Relaxed structures: PbPdO2

One point defect at a time was put into PbPdO2: Pd vacancy; Pb vacancy. The perfect cell has 32 atoms. Its lattice was held, and the atoms relaxed.

PbPdO2 (Imma), relaxed in r2SCAN:
{"group": "Imma", "cell": {"a": 5.464, "b": 9.456, "c": 4.714}, "sites": [["O", "8g", 0.25, 0.0998, 0.25], ["Pb", "4e", 0, 0.25, 0.522], ["Pd", "4a", 0, 0, 0]]}

PbPdO2 (Imma), relaxed in r2SCAN+rVV10:
{"group": "Imma", "cell": {"a": 5.455, "b": 9.441, "c": 4.639}, "sites": [["O", "8g", 0.25, 0.101, 0.25], ["Pb", "4e", 0, 0.25, 0.5278], ["Pd", "4a", 0, 0, 0]]}

A neutral Pd vacancy in PbPdO2 (Imma), 32-atom cell, relaxed in r2SCAN:
{"group": "C2/m", "cell": {"a": 9.428, "b": 10.927, "c": 10.566, "beta": 116.5}, "sites": [["O", "8j", 0.1712, 0.1229, 0.0907], ["O", "8j", 0.1734, 0.3748, 0.1029], ["O", "8j", 0.1737, 0.1234, 0.5965], ["O", "8j", 0.2067, 0.3662, 0.6207], ["Pb", "4i", 0.1119, 0, 0.2499], ["Pb", "4i", 0.1151, 0.5, 0.2559], ["Pb", "8j", 0.1196, 0.2557, 0.7466], ["Pd", "2c", 0, 0, 0.5], ["Pd", "4f", 0.25, 0.25, 0.5], ["Pd", "4g", 0, 0.2496, 0], ["Pd", "4i", 0.2448, 0, 0.9912]]}

A neutral Pd vacancy in PbPdO2 (Imma), 32-atom cell, relaxed in PBEsol:
{"group": "C2/m", "cell": {"a": 9.258, "b": 10.865, "c": 10.525, "beta": 116.09}, "sites": [["O", "8j", 0.1715, 0.123, 0.0921], ["O", "8j", 0.1736, 0.3748, 0.1024], ["O", "8j", 0.1745, 0.1234, 0.597], ["O", "8j", 0.2025, 0.3667, 0.6181], ["Pb", "4i", 0.1104, 0, 0.2526], ["Pb", "4i", 0.1105, 0.5, 0.2539], ["Pb", "8j", 0.1149, 0.2555, 0.7463], ["Pd", "2c", 0, 0, 0.5], ["Pd", "4f", 0.25, 0.25, 0.5], ["Pd", "4g", 0, 0.2495, 0], ["Pd", "4i", 0.245, 0, 0.9923]]}

A neutral Pd vacancy in PbPdO2 (Imma), 32-atom cell, relaxed in r2SCAN+rVV10:
{"group": "C2/m", "cell": {"a": 9.279, "b": 10.91, "c": 10.519, "beta": 116.17}, "sites": [["O", "8j", 0.1724, 0.123, 0.0925], ["O", "8j", 0.1738, 0.3749, 0.1042], ["O", "8j", 0.1746, 0.1234, 0.5978], ["O", "8j", 0.2016, 0.3669, 0.6184], ["Pb", "4i", 0.1118, 0.5, 0.2561], ["Pb", "4i", 0.1135, 0, 0.253], ["Pb", "8j", 0.1161, 0.2552, 0.7463], ["Pd", "2c", 0, 0, 0.5], ["Pd", "4f", 0.25, 0.25, 0.5], ["Pd", "4g", 0, 0.2495, 0], ["Pd", "4i", 0.2452, 0, 0.9915]]}

A neutral Pb vacancy in PbPdO2 (Imma), 32-atom cell, relaxed in r2SCAN:
{"group": "Fmm2", "cell": {"a": 10.927, "b": 18.911, "c": 9.428}, "sites": [["O", "16e", 0.1245, 0.0756, 0.2486], ["O", "16e", 0.1248, 0.175, 0.9991], ["O", "16e", 0.1254, 0.1742, 0.5016], ["O", "16e", 0.1276, 0.0794, 0.7487], ["Pb", "4a", 0, 0, 0.382], ["Pb", "8b", 0.25, 0.25, 0.134], ["Pb", "8c", 0, 0.2491, 0.3663], ["Pb", "8d", 0.2399, 0, 0.6198], ["Pd", "8c", 0, 0.1249, 0.1234], ["Pd", "8c", 0, 0.1262, 0.6307], ["Pd", "16e", 0.2491, 0.1259, 0.8719]]}

A neutral Pb vacancy in PbPdO2 (Imma), 32-atom cell, relaxed in PBEsol:
{"group": "Fmm2", "cell": {"a": 10.865, "b": 18.904, "c": 9.258}, "sites": [["O", "16e", 0.1245, 0.0756, 0.2484], ["O", "16e", 0.1248, 0.1752, 0.999], ["O", "16e", 0.1254, 0.174, 0.5019], ["O", "16e", 0.1271, 0.0786, 0.7495], ["Pb", "4a", 0, 0, 0.3863], ["Pb", "8b", 0.25, 0.25, 0.1382], ["Pb", "8c", 0, 0.2487, 0.3622], ["Pb", "8d", 0.2408, 0, 0.6151], ["Pd", "8c", 0, 0.1256, 0.1242], ["Pd", "8c", 0, 0.1257, 0.6306], ["Pd", "16e", 0.2491, 0.1258, 0.8719]]}

A neutral Pb vacancy in PbPdO2 (Imma), 32-atom cell, relaxed in r2SCAN+rVV10:
{"group": "Fmm2", "cell": {"a": 10.91, "b": 18.882, "c": 9.279}, "sites": [["O", "16e", 0.1245, 0.0749, 0.2485], ["O", "16e", 0.1248, 0.1755, 0.999], ["O", "16e", 0.1254, 0.1747, 0.502], ["O", "16e", 0.1275, 0.078, 0.7491], ["Pb", "4a", 0, 0, 0.3854], ["Pb", "8b", 0.25, 0.25, 0.1368], ["Pb", "8c", 0, 0.2488, 0.3638], ["Pb", "8d", 0.2415, 0, 0.6162], ["Pd", "8c", 0, 0.1248, 0.1231], ["Pd", "8c", 0, 0.1256, 0.6311], ["Pd", "16e", 0.249, 0.1257, 0.8719]]}
